Relaxed structures from a DFT study of interstitial Mo in CdSe (P63mc)

They can include metastable forms and reference structures, such as a clean host or a free molecule. Learned potentials proposed many of the starting structures, and made any amorphous part.

A periodic cell (Cd24MoSe24, atomic moments summing to 3.3 μB), relaxed in r2SCAN+rVV10:
49
Lattice="8.6326 0 -7.0431 -4.3163 7.476 -7.0431 4.3163 7.476 7.0431" pbc="T T T"
Cd 4.413 5.007 -10.501
Cd 6.489 8.746 -10.523
Cd 2.232 8.8 -10.498
Se 4.589 4.803 -7.877
Se 6.351 8.633 -7.877
Se 2.133 9.065 -7.881
Cd 1.398 5.818 -7.799
Mo 3.624 7.082 -7.161
Cd 6.697 6.128 -6.962
Cd 8.537 9.9 -7.04
Cd 4.361 10.17 -6.978
Cd 6.464 13.798 -6.881
Se 2.344 6.334 -4.776
Se 8.684 2.541 -4.403
Se -2.074 6.26 -4.358
Se 4.373 9.946 -4.365
Se 8.682 10.01 -4.393
Se 4.343 2.511 -4.303
Se 6.553 6.228 -4.328
Se 0.036 9.992 -4.294
Se 6.501 13.736 -4.235
Cd 0.241 5.125 -3.673
Cd 4.238 12.466 -3.678
Cd 2.166 1.273 -3.493
Cd 8.712 5.004 -3.45
Cd 4.289 5.054 -3.548
Cd 2.202 8.651 -3.515
Cd 6.561 8.74 -3.513
Cd 0.017 12.491 -3.439
Se 3.554 12.045 -1.119
Se 0.127 4.963 -1.001
Se 4.278 4.98 -0.907
Se 2.034 8.614 -0.878
Se 6.444 8.748 -0.867
Se 2.142 1.218 -0.848
Se 8.653 5.135 -0.819
Se 10.806 8.741 -0.838
Se -0.182 12.413 -0.813
Cd 0.006 2.536 -0.011
Cd 6.397 6.24 -0.043
Cd 4.194 2.554 0.13
Cd 2.171 6.189 0.074
Cd 4.212 9.769 0.071
Cd 8.617 9.844 0.129
Cd 1.918 13.728 0.091
Se 6.415 6.292 2.598
Se 2.2 6.279 2.696
Se 4.348 10.036 2.678
Cd 2.193 8.774 3.562

A periodic cell (Cd24MoSe24, charge +4, atomic moments summing to 1.9 μB), relaxed in r2SCAN+rVV10:
49
Lattice="8.6326 0 -7.0431 -4.3163 7.476 -7.0431 4.3163 7.476 7.0431" pbc="T T T"
Cd 4.387 5.061 -10.452
Cd 2.197 8.638 -10.468
Cd 6.351 8.757 -10.483
Se 4.325 5.21 -7.755
Se 2.306 8.615 -7.706
Se 6.23 8.588 -7.73
Cd 4.259 10.443 -7.295
Cd 1.774 5.947 -7.234
Cd 6.854 5.964 -7.101
Cd 8.533 9.939 -6.96
Cd 4.34 2.614 -6.925
Cd 0.007 9.897 -6.92
Mo 4.29 7.622 -6.054
Se 2.42 6.305 -4.632
Se 4.298 9.75 -4.599
Se 6.26 6.428 -4.532
Se -2.135 6.308 -4.385
Se 6.497 13.642 -4.357
Se 4.364 2.402 -4.303
Se 8.552 2.556 -4.349
Se -0.115 9.986 -4.299
Se 8.717 10.076 -4.347
Cd -0.074 4.937 -3.616
Cd 8.643 5.066 -3.642
Cd 4.217 12.648 -3.619
Cd 2.156 1.223 -3.476
Cd 1.985 8.711 -3.493
Cd 4.37 4.838 -3.422
Cd 6.62 8.867 -3.428
Se 0.274 4.853 -1.017
Se 8.596 5.357 -1.015
Se 4.004 12.28 -1.031
Se 2.019 8.66 -0.896
Se -0.16 12.393 -0.859
Se 2.231 1.171 -0.849
Se 4.394 4.892 -0.832
Se 6.492 8.883 -0.841
Se 10.783 8.862 -0.838
Cd 0.089 2.401 0.039
Cd 2.293 6.213 0.01
Cd 6.378 6.393 -0.014
Cd 10.822 6.395 0.042
Cd 4.194 9.839 -0.023
Cd 1.971 13.658 0.011
Se 6.343 6.238 2.602
Se 2.121 6.347 2.616
Se 4.382 9.972 2.591
Cd 4.204 5.021 3.554
Cd 2.228 8.802 3.578

A periodic cell (Cd24MoSe24, charge +1, atomic moments summing to 4.2 μB), relaxed in r2SCAN+rVV10:
49
Lattice="8.6326 0 -7.0431 -4.3163 7.476 -7.0431 4.3163 7.476 7.0431" pbc="T T T"
Cd 2.164 8.714 -10.498
Cd 6.46 8.765 -10.536
Se 4.287 4.958 -7.929
Se 6.418 8.725 -7.885
Se 2.227 8.677 -7.831
Cd 6.545 6.139 -7.159
Cd 4.332 10.255 -7.189
Cd 2.004 6.071 -7.135
Cd 8.607 9.96 -7.053
Cd 4.315 2.473 -7.014
Cd 8.637 2.464 -7.011
Cd 0.024 9.922 -7.026
Mo 4.258 7.63 -5.743
Se 4.329 2.462 -4.374
Se 8.604 2.509 -4.372
Se 2.155 6.239 -4.419
Se -2.167 6.279 -4.382
Se 6.38 6.297 -4.438
Se -0.024 9.994 -4.389
Se 4.309 10.033 -4.426
Se 8.667 9.985 -4.413
Se 6.479 13.722 -4.391
Cd 8.608 5.024 -3.627
Cd 2.156 1.251 -3.498
Cd 4.289 4.915 -3.471
Cd -0.047 4.972 -3.543
Cd 2.107 8.773 -3.494
Cd 6.526 8.816 -3.484
Cd 8.641 12.469 -3.544
Cd 4.282 12.572 -3.546
Se 8.59 5.194 -0.971
Se 2.165 1.251 -0.863
Se 0.057 4.942 -0.9
Se 4.302 4.942 -0.855
Se 2.125 8.704 -0.88
Se 6.453 8.758 -0.869
Se 10.792 8.755 -0.874
Se 4.169 12.405 -0.914
Se -0.045 12.452 -0.865
Cd 2.172 6.231 0.008
Cd 6.388 6.277 0.011
Cd 10.799 6.28 0.01
Cd 4.273 9.931 0.012
Cd 2.079 13.731 0.024
Se 2.147 6.266 2.635
Se 6.413 6.252 2.639
Se 4.332 9.972 2.64
Cd 4.274 4.999 3.542
Cd 2.181 8.741 3.535

A periodic cell (Cd24MoSe24, charge +1, atomic moments summing to 4 μB), relaxed in r2SCAN+rVV10:
49
Lattice="8.6326 0 -7.0431 -4.3163 7.476 -7.0431 4.3163 7.476 7.0431" pbc="T T T"
Cd 2.21 8.709 -10.516
Cd 4.349 4.988 -9.902
Se 2.184 8.71 -7.881
Se 6.432 8.668 -7.939
Se 4.314 4.974 -7.408
Cd 0.021 9.95 -7.054
Cd 8.606 2.48 -7.003
Cd 4.331 9.954 -6.991
Cd 2.066 6.295 -6.889
Cd 6.574 6.27 -6.873
Mo 8.435 12.37 -5.655
Se 8.641 2.491 -4.376
Se -2.263 6.156 -4.38
Se 0.003 9.9 -4.407
Se 4.324 9.962 -4.364
Se 4.339 2.456 -4.262
Se 2.134 6.236 -4.268
Se 6.5 6.261 -4.259
Se 8.634 10.038 -4.336
Se 6.535 13.664 -4.308
Cd -2.17 8.684 -3.55
Cd 2.148 1.237 -3.462
Cd -0.041 4.991 -3.492
Cd 4.323 4.977 -3.477
Cd 8.651 4.961 -3.481
Cd 2.179 8.739 -3.466
Cd 6.479 8.762 -3.462
Cd 4.326 12.431 -3.485
Se 0.072 12.48 -1.196
Se -0.041 4.96 -0.854
Se 10.759 8.76 -0.877
Se 2.143 1.269 -0.827
Se 4.304 4.979 -0.827
Se 8.607 4.95 -0.848
Se 2.179 8.709 -0.829
Se 6.452 8.745 -0.831
Se 4.345 12.449 -0.843
Cd 10.737 6.267 -0.152
Cd -0.03 9.898 -0.162
Cd 2.2 13.727 -0.08
Cd 2.116 6.202 -0.016
Cd 6.467 6.245 -0.022
Cd 4.305 9.976 0.069
Cd 8.604 9.843 0.163
Se 2.111 6.266 2.631
Se 6.552 6.259 2.623
Se 4.336 9.981 2.694
Cd 4.33 4.989 3.131
Cd 2.178 8.746 3.516

A periodic cell (Cd48MoSe48, charge +2, atomic moments summing to 3.5 μB), relaxed in r2SCAN+rVV10:
97
Lattice="0 0 14.0861 12.9489 7.476 0 0 14.9521 0" pbc="T T T"
Cd 2.145 6.258 0.041
Cd 6.447 6.262 0.032
Cd 4.291 10.015 0.05
Cd 8.596 9.976 0.051
Cd 12.943 17.452 0.053
Se 10.795 6.238 2.592
Se 12.901 9.979 2.592
Se 2.09 13.729 2.612
Se 6.489 13.729 2.608
Se 10.739 13.713 2.595
Se 4.288 17.387 2.604
Se 8.625 17.456 2.589
Se 2.132 6.239 2.686
Se 6.443 6.243 2.68
Se 0.034 9.928 2.707
Se 8.545 9.934 2.702
Se 4.28 10.007 2.707
Cd 4.288 4.917 3.414
Cd 8.643 4.992 3.419
Cd 12.883 12.461 3.439
Cd 4.29 12.552 3.4
Cd 2.097 1.26 3.485
Cd 10.758 8.723 3.473
Cd 8.611 12.452 3.5
Cd 6.479 16.212 3.482
Cd 10.762 16.2 3.474
Cd 12.918 19.921 3.501
Cd 2.188 8.703 3.619
Cd 6.382 8.713 3.596
Se 2.069 1.273 6.132
Se 4.287 4.851 6.08
Se 10.687 8.677 6.128
Se 12.75 12.386 6.092
Se 4.287 12.764 6.061
Se 10.837 16.146 6.128
Se 6.514 16.224 6.13
Se 8.777 19.86 6.076
Se 0.018 12.358 6.153
Se 8.558 12.36 6.152
Se 6.237 8.621 6.336
Se 2.336 8.618 6.353
Cd 6.58 5.931 6.843
Cd 2 5.917 6.869
Cd 12.832 9.913 7.024
Cd 4.283 10.43 7.01
Cd 4.294 17.317 7.021
Cd 8.698 17.392 7.022
Cd 10.872 21.168 7.034
Cd 0.032 9.875 7.082
Cd 8.531 9.874 7.069
Cd 10.648 13.687 7.053
Cd 2.042 13.768 7.061
Cd 6.532 13.767 7.059
Mo 4.29 7.578 8.045
Se 6.269 6.379 9.54
Se 2.325 6.374 9.556
Se 0.011 2.571 9.657
Se 10.761 6.314 9.668
Se 8.639 10.006 9.69
Se 4.299 10.063 9.682
Se 2.107 13.722 9.691
Se 6.492 13.725 9.691
Se 10.791 13.785 9.682
Se 4.298 17.43 9.658
Se 8.589 17.527 9.656
Se 12.903 17.482 9.702
Cd 0.002 5.06 10.509
Cd 8.607 5.065 10.503
Cd 2.13 1.259 10.554
Cd 4.306 4.901 10.637
Cd 10.814 8.802 10.585
Cd 2.106 8.856 10.636
Cd 6.491 8.854 10.633
Cd 8.657 12.492 10.582
Cd 4.3 12.59 10.621
Cd 6.469 16.216 10.55
Cd 10.728 16.274 10.592
Cd 12.886 19.973 10.584
Se 0.021 5.044 13.146
Se 8.571 5.047 13.139
Se 2.122 1.273 13.181
Se 4.295 4.995 13.249
Se 2.156 8.745 13.247
Se 6.429 8.75 13.245
Se 10.755 8.764 13.214
Se 4.294 12.499 13.246
Se 8.626 12.45 13.213
Se 6.471 16.225 13.178
Se 10.784 16.237 13.22
Se 12.914 19.927 13.215
Cd 10.763 6.256 14.032
Cd 12.926 10.02 14.034
Cd 10.78 13.726 14.036
Cd 8.616 17.498 14.031
Cd 2.105 13.741 14.059
Cd 6.488 13.74 14.055
Cd 4.298 17.423 14.052

A periodic cell (Cd48MoSe48, atomic moments summing to 3.3 μB), relaxed in r2SCAN+rVV10:
97
Lattice="0 0 14.0861 12.9489 7.476 0 0 14.9521 0" pbc="T T T"
Cd 2.151 6.226 0.024
Se 8.646 12.471 0.03
Cd 8.661 17.445 0.007
Cd 12.943 17.427 0.008
Cd 10.943 13.79 0.149
Cd 8.65 9.812 0.257
Cd 6.342 13.802 0.25
Se 0.035 2.51 2.629
Se 4.28 2.507 2.619
Se 6.451 6.175 2.601
Se 4.291 9.967 2.584
Se 2.115 13.706 2.611
Se 8.671 17.459 2.648
Se 10.784 21.129 2.601
Se 2.147 6.227 2.668
Se 12.939 17.415 2.655
Se 10.835 13.729 2.8
Se 8.632 9.841 2.888
Se 6.372 13.756 2.877
Cd 8.611 12.44 3.415
Cd 4.295 4.978 3.549
Cd 8.617 4.998 3.543
Cd 6.358 8.636 3.502
Cd 10.912 8.634 3.503
Cd 2.157 8.72 3.534
Cd 2.161 16.178 3.537
Cd 6.467 16.324 3.51
Cd 12.934 19.905 3.506
Cd 0.027 4.963 3.609
Cd 4.198 12.412 3.551
Cd 10.791 16.223 3.631
Se 6.369 8.64 6.13
Se 10.922 8.661 6.127
Se 6.5 16.307 6.14
Se 4.297 4.967 6.185
Se 8.631 5.001 6.185
Se 2.171 8.722 6.176
Se 4.21 12.406 6.174
Se 8.61 12.439 6.182
Se 12.944 12.447 6.242
Se 2.176 16.173 6.179
Se 12.926 19.901 6.158
Se 10.787 16.178 6.257
Cd 8.638 9.802 6.69
Cd 6.349 13.777 6.783
Cd 0.05 2.486 7.107
Cd 2.161 6.242 7.061
Cd 6.461 6.187 7.102
Cd 0.02 9.954 7.069
Cd 4.319 9.954 7.125
Cd 2.092 13.696 7.087
Cd 10.797 13.689 7.145
Cd 4.314 17.432 7.079
Cd 8.656 17.475 7.105
Cd 10.798 21.16 7.088
Mo 8.106 12.068 9.04
Se 8.768 9.585 9.347
Se 6.317 13.915 9.436
Se 0.066 2.52 9.735
Se 4.321 2.496 9.72
Se 2.076 6.215 9.704
Se 6.42 6.225 9.734
Se 2.118 13.661 9.721
Se 12.914 17.34 9.709
Se 8.692 17.472 9.734
Se 10.829 21.135 9.723
Se 4.322 9.963 9.753
Se 10.453 13.493 9.762
Cd 6.563 8.777 10.505
Cd 4.375 12.5 10.488
Cd 12.784 12.527 10.522
Cd 10.76 16.002 10.515
Cd 4.238 4.986 10.567
Cd 8.615 5.027 10.56
Cd 2.157 8.693 10.589
Cd 10.911 8.689 10.572
Cd 2.194 16.155 10.575
Cd 6.525 16.274 10.581
Cd 12.94 19.818 10.577
Cd 7.995 12.002 11.69
Se 0.001 4.996 13.188
Se 4.3 4.993 13.206
Se 8.632 4.982 13.206
Se 2.17 8.72 13.231
Se 6.533 8.748 13.176
Se 10.783 8.746 13.217
Se 0.014 12.438 13.217
Se 4.377 12.488 13.163
Se 2.167 16.187 13.215
Se 6.492 16.189 13.23
Se 10.798 16.184 13.181
Cd 6.469 6.239 14.037
Cd 4.347 9.984 14.022
Cd 2.185 13.682 14.048
Cd 10.802 21.181 14.039
Cd 0.016 2.508 14.071
Cd 4.322 2.5 14.059

A periodic cell (Cd48MoSe48, charge +1, atomic moments summing to 4.2 μB), relaxed in r2SCAN+rVV10:
97
Lattice="0 0 14.0861 12.9489 7.476 0 0 14.9521 0" pbc="T T T"
Cd 8.596 17.378 -0.001
Mo 0.028 14.863 1.284
Se -0.001 2.431 2.617
Se 2.168 6.207 2.631
Se 6.482 6.219 2.622
Se 4.297 9.936 2.634
Se 8.615 9.967 2.611
Se 2.194 13.673 2.643
Se 6.473 13.707 2.629
Se 10.793 13.684 2.623
Se 4.326 17.444 2.619
Se 8.646 17.411 2.635
Se 12.945 17.417 2.624
Se 10.805 21.175 2.624
Cd 0.005 4.984 3.504
Cd 4.33 4.975 3.52
Cd 2.141 8.692 3.53
Cd 6.469 8.71 3.499
Cd 8.627 12.456 3.501
Cd 6.471 16.195 3.52
Cd 10.801 16.167 3.53
Cd 8.596 19.886 3.525
Cd 10.723 8.738 3.565
Cd 0.016 12.381 3.568
Cd 4.388 12.397 3.561
Cd 2.225 16.2 3.566
Se 6.475 8.708 6.136
Se 12.947 12.428 6.143
Se 8.634 12.45 6.138
Se 4.308 4.962 6.156
Se 2.135 8.719 6.164
Se 10.785 8.71 6.185
Se 4.314 12.445 6.187
Se 0 12.464 6.185
Se 2.149 16.181 6.185
Se 6.453 16.195 6.155
Se 10.8 16.195 6.165
Se 8.641 19.928 6.158
Cd 2.15 6.22 7.006
Cd 6.467 6.217 7.004
Cd 4.315 9.934 7.015
Cd 8.615 9.967 7.022
Cd 6.488 13.702 7.014
Cd 10.794 13.694 7.005
Cd 8.624 17.423 7.007
Cd 12.943 9.957 7.062
Cd 2.163 13.694 7.068
Cd 4.306 17.435 7.063
Cd 12.942 17.449 7.07
Cd 10.783 21.172 7.063
Se 2.151 6.231 9.65
Se 6.458 6.226 9.647
Se 10.784 13.707 9.648
Se 4.295 2.483 9.703
Se 4.304 9.941 9.655
Se 8.601 9.977 9.664
Se 12.943 9.952 9.704
Se 2.154 13.701 9.713
Se 6.481 13.713 9.654
Se 8.62 17.425 9.65
Se 12.939 17.468 9.711
Se 10.786 21.177 9.706
Cd 4.303 4.988 10.527
Cd 2.144 8.713 10.538
Cd 6.459 8.707 10.535
Cd 10.748 8.735 10.522
Cd 4.334 12.438 10.474
Cd 8.632 12.469 10.531
Cd 12.941 12.463 10.496
Cd 6.468 16.195 10.541
Cd 10.779 16.192 10.53
Cd 8.608 19.918 10.486
Cd 2.153 16.189 10.594
Cd 12.945 19.949 10.611
Se 4.462 12.358 13.131
Se 8.515 19.853 13.143
Se 4.265 4.972 13.175
Se 6.481 8.684 13.181
Se 10.767 8.722 13.184
Se 2.127 8.756 13.186
Se 8.662 12.466 13.177
Se 12.947 12.551 13.151
Se 6.423 16.186 13.187
Se 10.783 16.232 13.179
Se 2.09 16.147 13.261
Se 12.946 20.036 13.284
Cd 10.566 6.184 13.98
Cd 8.606 9.981 14.05
Cd 12.89 10.124 13.987
Cd 2.399 13.581 14
Cd 4.266 2.488 14.059
Cd 6.41 6.208 14.071
Cd 2.166 6.276 14.082
Cd 4.32 9.889 14.085
Cd 6.529 13.716 14.079
Cd 10.779 13.753 14.072
Cd 12.926 17.497 14.065

A periodic cell (Cd48MoSe48, charge +3, atomic moments summing to 2.7 μB), relaxed in r2SCAN+rVV10:
97
Lattice="0 0 14.0861 12.9489 7.476 0 0 14.9521 0" pbc="T T T"
Mo 12.931 7.487 0.906
Se 10.981 6.366 2.474
Se 12.929 9.745 2.476
Se 1.929 13.839 2.469
Se 4.33 2.528 2.612
Se 2.162 6.194 2.592
Se 6.501 6.295 2.594
Se 4.231 9.993 2.593
Se 8.577 10.005 2.615
Se 10.753 13.662 2.594
Se 6.415 13.766 2.59
Se 12.927 17.421 2.616
Se 8.674 17.469 2.594
Cd 4.365 5.017 3.504
Cd 8.595 4.986 3.481
Cd 2.114 8.676 3.515
Cd 6.406 8.789 3.509
Cd 4.324 12.457 3.48
Cd 8.548 12.493 3.509
Cd 12.935 12.498 3.472
Cd 10.789 16.148 3.511
Cd 6.498 16.259 3.505
Cd 2.254 1.321 3.609
Cd 10.656 8.805 3.611
Cd 12.93 19.82 3.615
Se 4.303 4.977 6.132
Se 8.656 5.029 6.101
Se 2.109 8.749 6.14
Se 6.474 8.762 6.135
Se 12.929 12.428 6.094
Se 4.249 12.504 6.097
Se 8.607 12.453 6.134
Se 6.431 16.233 6.132
Se 10.792 16.227 6.137
Se 2.13 1.255 6.203
Se 10.781 8.738 6.205
Se 12.927 19.963 6.207
Cd 6.454 13.729 6.949
Cd 2.143 6.243 6.952
Cd 6.453 6.256 6.953
Cd 4.291 9.984 6.952
Cd 10.768 13.724 6.95
Cd 8.61 17.461 6.954
Cd 4.293 2.509 7.078
Cd 10.776 6.254 7.085
Cd 8.617 9.987 7.08
Cd 12.934 9.983 7.083
Cd 2.131 13.724 7.088
Cd 12.924 17.463 7.083
Se 2.157 6.275 9.596
Se 6.421 6.253 9.596
Se 4.31 9.954 9.595
Se 6.49 13.726 9.593
Se 10.754 13.755 9.594
Se 8.596 17.428 9.597
Se 4.249 2.484 9.727
Se 10.756 6.241 9.735
Se 8.662 9.96 9.729
Se 12.927 9.999 9.733
Se 2.154 13.718 9.737
Se 12.928 17.521 9.731
Cd 8.546 4.962 10.392
Cd 4.363 12.439 10.393
Cd 12.927 12.55 10.394
Cd 4.284 5.009 10.496
Cd 2.146 8.748 10.492
Cd 6.458 8.729 10.494
Cd 8.627 12.485 10.492
Cd 6.448 16.2 10.496
Cd 10.76 16.226 10.497
Cd 2.1 1.246 10.595
Cd 10.807 8.717 10.598
Cd 12.928 20.003 10.594
Se 8.35 4.847 13.05
Se 4.193 4.94 13.149
Se 6.556 8.677 13.147
Se 2.137 8.862 13.146
Se 4.562 12.321 13.05
Se 8.729 12.415 13.145
Se 12.932 12.777 13.051
Se 6.347 16.146 13.15
Se 10.768 16.338 13.15
Se 1.935 1.147 13.349
Se 10.971 8.617 13.352
Se 12.933 20.187 13.352
Cd 10.38 6.012 13.948
Cd 2.539 13.502 13.942
Cd 6.312 6.216 14.049
Cd 2.187 6.39 14.045
Cd 4.393 9.872 14.047
Cd 12.92 10.436 13.95
Cd 6.609 13.682 14.044
Cd 10.732 13.868 14.048
Cd 8.507 17.349 14.048
Cd 4.222 2.465 14.078
Cd 8.682 9.941 14.081
Cd 12.928 17.544 14.082

A periodic cell (Cd48MoSe48, charge +2, atomic moments summing to 3.5 μB), relaxed in r2SCAN+rVV10:
97
Lattice="0 0 14.0861 12.9489 7.476 0 0 14.9521 0" pbc="T T T"
Cd 2.071 6.248 0.014
Cd 0.078 9.862 0.002
Cd 4.429 9.926 0.024
Cd 6.443 13.789 0.006
Cd 4.302 17.33 0.017
Cd 8.679 17.527 0.036
Mo 8.573 7.418 0.993
Se 10.592 6.309 2.506
Se 8.613 9.728 2.502
Se 0.028 2.49 2.606
Se 2.149 6.244 2.647
Se 6.418 6.177 2.644
Se 4.285 9.963 2.647
Se 6.44 13.636 2.637
Se 10.758 13.639 2.615
Se 2.1 13.69 2.61
Se 4.338 17.398 2.649
Se 12.889 17.419 2.633
Se 8.629 17.395 2.658
Cd 0.003 4.976 3.501
Cd 2.12 8.737 3.538
Cd 4.248 12.449 3.54
Cd 8.604 12.388 3.464
Cd 6.484 16.128 3.541
Cd 10.765 16.119 3.548
Cd 2.167 16.18 3.51
Cd 12.899 19.914 3.463
Cd 4.229 4.912 3.577
Cd 6.357 8.68 3.591
Cd 10.879 8.758 3.592
Cd 8.558 19.831 3.599
Se 8.62 12.391 6.101
Se 12.935 12.449 6.131
Se 2.157 16.169 6.138
Se 12.896 19.939 6.099
Se 4.303 4.96 6.202
Se 8.62 4.981 6.209
Se 2.172 8.732 6.168
Se 6.477 8.685 6.203
Se 10.795 8.711 6.203
Se 4.306 12.418 6.169
Se 6.504 16.184 6.171
Se 10.765 16.187 6.176
Cd 0.029 2.495 7.016
Cd 2.128 6.232 7.005
Cd 2.138 13.674 6.984
Cd 6.473 13.68 6.987
Cd 10.768 13.678 6.987
Cd 4.32 17.394 7.013
Cd 12.941 17.438 6.988
Cd 6.454 6.201 7.092
Cd 4.33 9.942 7.095
Cd 8.626 9.943 7.077
Cd 8.632 17.443 7.099
Cd 10.782 21.17 7.081
Se 2.131 6.242 9.646
Se 0.018 9.938 9.633
Se 2.179 13.679 9.629
Se 6.466 13.722 9.633
Se 10.791 13.715 9.631
Se 0.054 2.508 9.653
Se 6.461 6.204 9.748
Se 4.387 9.925 9.746
Se 8.637 9.955 9.724
Se 4.333 17.395 9.652
Se 10.796 21.171 9.727
Se 8.643 17.506 9.752
Cd 4.255 4.937 10.442
Cd 2.172 8.72 10.533
Cd 10.854 8.744 10.474
Cd 0.035 12.423 10.468
Cd 4.332 12.448 10.515
Cd 8.625 12.489 10.453
Cd 12.935 12.472 10.525
Cd 2.178 16.16 10.52
Cd 10.8 16.197 10.518
Cd 6.527 8.671 10.645
Cd 6.496 16.192 10.554
Cd 8.631 5.034 10.657
Se 4.073 4.824 13.102
Se 10.885 8.761 13.142
Se 0.175 12.33 13.122
Se 8.624 12.646 13.114
Se 2.267 8.707 13.187
Se 4.411 12.396 13.17
Se 12.9 12.481 13.173
Se 2.167 16.118 13.168
Se 6.535 16.271 13.203
Se 10.802 16.277 13.172
Se 8.633 5.193 13.39
Se 6.675 8.578 13.384
Cd 8.811 10.238 13.896
Cd 11.143 21.186 13.902
Cd 0.098 2.53 14.052
Cd 6.095 5.981 14.065
Cd 2.272 13.643 14.061
Cd 10.803 13.8 14.067

A periodic cell (Cd24MoSe24, charge +2, atomic moments summing to 3.5 μB), relaxed in r2SCAN+rVV10:
49
Lattice="8.6326 0 -7.0431 -4.3163 7.476 -7.0431 4.3163 7.476 7.0431" pbc="T T T"
Cd 4.271 5.098 -10.559
Cd 6.418 8.864 -10.607
Se 6.2 8.635 -7.982
Se 4.204 4.939 -7.949
Se 2.047 8.673 -7.916
Cd 8.368 9.698 -7.259
Cd 4.433 2.476 -7.062
Cd 6.376 6.146 -7.087
Cd 8.545 2.601 -7.043
Cd 2.051 6.179 -7.038
Cd -2.213 6.707 -6.989
Cd 4.137 9.993 -7.007
Cd 6.523 13.612 -6.957
Se 8.845 10.111 -4.583
Se 6.534 6.289 -4.464
Se 8.545 2.54 -4.421
Se 4.292 2.589 -4.445
Se -2.17 6.349 -4.382
Se 2.191 6.256 -4.419
Se 0.007 10 -4.393
Se 4.321 10.056 -4.37
Se 6.395 13.738 -4.332
Cd 6.543 8.805 -3.753
Cd 2.17 8.733 -3.562
Cd 6.404 1.3 -3.509
Cd 8.645 5.013 -3.529
Cd 0.036 5.093 -3.523
Cd 4.378 5.073 -3.544
Cd 0.063 12.458 -3.455
Cd 4.205 12.538 -3.479
Se 6.721 8.636 -1.097
Se 2.1 1.526 -1.038
Se 8.699 4.959 -0.889
Se -0.025 5.064 -0.906
Se 4.342 5.055 -0.909
Se 10.857 8.622 -0.874
Se 2.165 8.721 -0.891
Se 4.08 12.413 -0.778
Se 0.17 12.374 -0.747
Cd 4.606 9.764 -0.283
Cd 4.314 2.59 -0.003
Cd 2.172 6.21 0.029
Cd 6.537 6.192 -0.039
Mo 2.155 11.194 0.796
Se 4.145 10.121 2.414
Se 6.418 6.331 2.606
Se 2.214 6.191 2.671
Cd 6.434 8.835 3.356
Cd 2.195 8.644 3.559

A periodic cell (Cd48MoSe48, charge +2, atomic moments summing to 3.5 μB), relaxed in r2SCAN+rVV10:
97
Lattice="0 0 14.0861 12.9489 7.476 0 0 14.9521 0" pbc="T T T"
Cd 4.364 2.556 0.003
Cd 12.886 10.044 0.01
Cd 6.395 13.628 0.019
Cd 2.143 14.153 0.04
Cd 8.505 17.418 -0.001
Cd 10.846 21.104 0.02
Mo 2.149 11.26 0.951
Se 0.171 10.111 2.498
Se 4.133 10.111 2.486
Se 4.345 2.516 2.635
Se 2.148 6.221 2.6
Se 6.446 6.308 2.605
Se 10.768 6.27 2.641
Se 8.623 10.047 2.619
Se 12.917 9.987 2.639
Se 6.492 13.751 2.639
Se 10.815 13.786 2.609
Se 8.641 17.531 2.629
Se 2.155 13.818 2.682
Cd 4.316 5.003 3.486
Cd 8.592 5.074 3.533
Cd 6.474 8.794 3.463
Cd 10.751 8.754 3.524
Cd 8.666 12.541 3.528
Cd 12.936 12.47 3.501
Cd 6.506 16.237 3.531
Cd 10.79 16.276 3.458
Cd 2.159 1.391 3.589
Cd 2.156 8.646 3.58
Cd 4.344 12.583 3.578
Cd 12.912 20.062 3.584
Se 4.326 5.02 6.116
Se 6.436 8.788 6.091
Se 12.938 12.494 6.126
Se 10.825 16.267 6.091
Se 2.155 1.303 6.209
Se 8.648 5.036 6.158
Se 2.156 8.745 6.194
Se 10.78 8.715 6.154
Se 0.01 12.489 6.197
Se 4.298 12.492 6.196
Se 8.612 12.505 6.154
Se 6.481 16.197 6.157
Cd 4.353 2.544 7.013
Cd 2.161 6.226 7.01
Cd 6.473 6.282 6.971
Cd 8.633 9.997 6.971
Cd 12.906 10.014 7.015
Cd 10.784 13.761 6.964
Cd 8.634 17.477 6.97
Cd 10.804 6.247 7.097
Cd 0.004 10 7.084
Cd 4.309 10.002 7.081
Cd 6.459 13.723 7.093
Cd 2.153 13.76 7.068
Se 6.488 6.236 9.617
Se 8.662 9.982 9.619
Se 10.763 13.709 9.613
Se 8.597 17.462 9.616
Se 4.351 2.526 9.652
Se 2.151 6.196 9.651
Se 4.309 9.982 9.729
Se 12.907 9.998 9.654
Se 2.147 13.746 9.73
Se 6.414 13.687 9.742
Se 12.941 17.455 9.726
Se 10.846 21.154 9.747
Cd 2.155 1.334 10.433
Cd 6.516 8.727 10.447
Cd 10.734 16.194 10.442
Cd 4.338 5.007 10.524
Cd 8.627 4.992 10.509
Cd 2.151 8.671 10.496
Cd 10.779 8.72 10.537
Cd 8.621 12.464 10.513
Cd 12.913 12.48 10.526
Cd 6.476 16.204 10.539
Cd 0.056 12.45 10.647
Cd 4.251 12.461 10.623
Se 2.149 1.506 13.099
Se 6.67 8.606 13.103
Se 10.578 16.092 13.105
Se 4.351 5.016 13.173
Se 10.856 8.633 13.191
Se 2.147 8.678 13.174
Se 8.536 12.399 13.168
Se 12.89 12.5 13.174
Se 6.404 16.111 13.19
Se 8.709 19.876 13.164
Se 0.198 12.355 13.385
Se 4.1 12.355 13.371
Cd 4.513 9.695 13.88
Cd 12.732 17.156 13.911
Cd 2.148 6.165 14.047
Cd 6.557 6.141 14.061
Cd 8.747 9.937 14.073
Cd 10.683 13.631 14.066
